Relaxed structures: Ag2CdSiSe4

The Ag and Cd atoms of Ag2CdSiSe4 were arranged in different patterns on the sites that they share. All patterns used one cell of 16 atoms with 6 of these sites, and the atoms and the lattice relaxed.

Ag2CdSiSe4 (C2), relaxed in PBEsol (VASP):
{"group": "C2", "cell": {"a": 8.394, "b": 11.357, "c": 5.937, "beta": 134.98}, "sites": [["Ag", "2a", 0, 0, 0], ["Ag", "2b", 0, 0.2501, 0.5], ["Cd", "2a", 0, 0.5, 0], ["Se", "4c", 0.2229, 0.8643, 0.4933], ["Se", "4c", 0.2296, 0.6358, 0.9525], ["Si", "2b", 0, 0.7499, 0.5]]}

Ag2CdSiSe4 (Fmm2), relaxed in PBEsol (VASP):
{"group": "Fmm2", "cell": {"a": 8.219, "b": 8.223, "c": 11.841}, "sites": [["Ag", "8b", 0.25, 0.25, 0.5], ["Cd", "4a", 0, 0, 0.7501], ["Se", "8c", 0, 0.2229, 0.1322], ["Se", "8d", 0.2228, 0, 0.3678], ["Si", "4a", 0, 0, 0.2499]]}
